Relaxed structures: Fe2RhCo

Films of Fe2RhCo with (001) faces were cut to different thicknesses. Each has the bulk's composition, and bare surfaces. Indices refer to the conventional cell of the ordered crystal (Cmcm). On the cubic axes of the simpler crystal in which Co and Rh aren't told apart, (001) is of the type {110}. The in-plane lattice was held at the bulk's, and all atoms relaxed.

The (001) surface of Fe2RhCo (Cmcm), 4.1 Å film, spin-polarized, relaxed in PBE (VASP):
8
Lattice="5.0852 0.0011 0 -1.706 4.7905 0 0 0 15.0633" pbc="T T F"
Fe 1.701 0.642 6.49
Fe 3.345 2.973 6.49
Rh 4.229 0.605 6.577
Co 0.842 2.993 6.669
Co 2.537 1.798 8.394
Rh -0.85 4.187 8.486
Fe 0.034 1.818 8.573
Fe 1.678 4.149 8.573

The (001) surface of Fe2RhCo (Cmcm), 6.2 Å film, spin-polarized, relaxed in PBE (VASP):
12
Lattice="5.0852 0.0011 0 -1.706 4.7905 0 0 0 17.1266" pbc="T T F"
Fe 1.705 0.651 6.469
Fe 3.338 2.967 6.469
Rh 4.227 0.606 6.562
Co 0.843 2.993 6.641
Fe 0.042 1.832 8.563
Co 2.553 1.787 8.563
Fe 1.667 4.137 8.563
Rh -0.859 4.193 8.563
Co 0.843 2.993 10.485
Rh 4.227 0.606 10.565
Fe 1.705 0.651 10.658
Fe 3.338 2.967 10.658

The (001) surface of Fe2RhCo (Cmcm), 8.3 Å film, spin-polarized, relaxed in PBE (VASP):
16
Lattice="5.0852 0.0011 0 -1.706 4.7905 0 0 0 19.19" pbc="T T F"
Fe 1.697 0.652 6.449
Fe 3.335 2.974 6.449
Rh 4.218 0.613 6.576
Co 0.84 2.995 6.655
Co 2.549 1.79 8.542
Rh -0.865 4.198 8.543
Fe 0.04 1.84 8.558
Fe 1.659 4.136 8.558
Rh 4.244 0.594 10.647
Fe 1.72 0.655 10.632
Co 0.83 3.002 10.648
Fe 3.339 2.951 10.632
Co 2.54 1.796 12.535
Rh -0.839 4.179 12.614
Fe 0.044 1.818 12.741
Fe 1.682 4.14 12.741
